Crystal record: GeBiInTe4 (R3m)

This crystal was derived from GeBiSbTe4 (R3m; itself made from GeBi2Te4 by substitution) by replacing Sb by In.

How was it computed?
rVV10: plane-wave DFT (our DFT code), gave the structure
HSE06: hybrid DFT (VASP), at the rVV10 geometry
r2SCAN: meta-GGA DFT (VASP), at the rVV10 geometry

Computing times, on virtual CPUs of a shared Intel Xeon (Granite Rapids) server
Method | k-points | One run
rVV10 (our DFT code) | 7×7×7 | 89 s on 2 CPUs
r2SCAN (VASP) | 7×7×7 | not given
HSE06 (VASP) | 4×4×4 | not given
One run is the wall time to compute the 7-atom cell from scratch, at fixed geometry with those k-points, plus any analysis of its bands, orbitals and charges, which differs between methods.

The HSE06 k-mesh misses a band edge, which was reached by a step of 0.35 eV along the rVV10 bands. Spin-orbit coupling is left out of the properties listed below, though the crystal holds Bi and Te. The geometry comes from the rVV10 functional, which tends to make lattice constants too large, by up to about 3%.

Where are the atoms?
The crystal is trigonal (R3m). Its primitive cell in extended XYZ format, in Å:
7
Lattice="-4.3898 0 0 2.1949 -3.8017 0 2.1949 1.2672 13.6627" pbc="T T T"
Ge 0 0 0.058
In -2.195 -1.267 3.774
Te 0 0 5.299
Te 0 -2.534 8.107
Te 0 0 12.067
Te 0 -2.534 1.8
Bi 2.195 -1.267 9.884

In has 6 Te at 2.96 to 3.21 Å; Ge has 6 Te at 3.03 to 3.08 Å; Bi has 6 Te at 3.10 to 3.35 Å.

What is known of its stability?
At 0 K, rVV10 finds a vibration that is very soft or unstable.

What does the calculation predict?
Property | Method and value
Band gap (eV) | rVV10 gives 0.09, HSE06 gives 0.47, r2SCAN gives 0.29
Formation energy (eV/atom) | rVV10 gives −0.188
Volume per atom (Å³) | rVV10 gives 32.57
Highest TO phonon at Γ (cm⁻¹) | rVV10 gives 146